Computed properties of Ti2SiCN2 (P3m1)

Ti2SiCN2 was modelled from Ti2SnCN2 (P3m1; itself made from TiN by substitution) by replacing Sn by Ni, then replacing Ni by Si.

The geometry is from PBEsol (GPAW, 850 eV cutoff) under symmetry constraints. Values from the machine-learned potential PET-OMat-S and PBE (VASP) follow a separate relaxation.

Computing times, on virtual CPUs of a shared server
Method | k-points | One run
PBEsol (GPAW) | 15×15×5 | 2.8 min on 2 CPUs
PBE (VASP) | 15×15×5 | not given
r2SCAN+rVV10 (VASP) | 15×15×5 | not given
PET-OMat-S | n/a | under 1 s on 1 CPU
One run is the wall time to compute the 6-atom cell from scratch, at fixed geometry with those k-points, plus any analysis of its bands, orbitals and charges, which differs between methods.

A machine-learned potential finds that this structure, once disturbed, distorts and gains at least 174 meV per atom. The density of states is a broadened average over interpolated bands, and can be 20% or more from the value at the Fermi level itself. The formation energy's elemental references include diamond-cubic C.

Property | Method and value
Formation energy (eV/atom) | PBEsol gives −1.096, PET-OMat-S gives −0.963, PBE gives −0.964
Volume per atom (Å³) | PBEsol gives 9.05, PET-OMat-S gives 9.26, PBE gives 9.26
Density of states at E_F (states/eV per atom) | PBEsol gives 0.20, PBE gives 0.21

It has no band gap in PBEsol, and the states at the Fermi level are mainly Ti d.

At 0 K, PET-OMat-S finds it unstable against strain.

data_Ti2SiCN2
_symmetry_space_group_name_H-M 'P3m1'
_symmetry_Int_Tables_number 156
_cell_length_a 2.924
_cell_length_b 2.924
_cell_length_c 7.334
_cell_angle_alpha 90
_cell_angle_beta 90
_cell_angle_gamma 120
loop_
_atom_site_label
_atom_site_fract_x
_atom_site_fract_y
_atom_site_fract_z
C1 0.6667 0.3333 0.8111
N1 0.3333 0.6667 0.1671
N2 0 0 0.5135
Ti1 0 0 0.0047
Ti2 0.6667 0.3333 0.3254
Si1 0.3333 0.6667 0.6782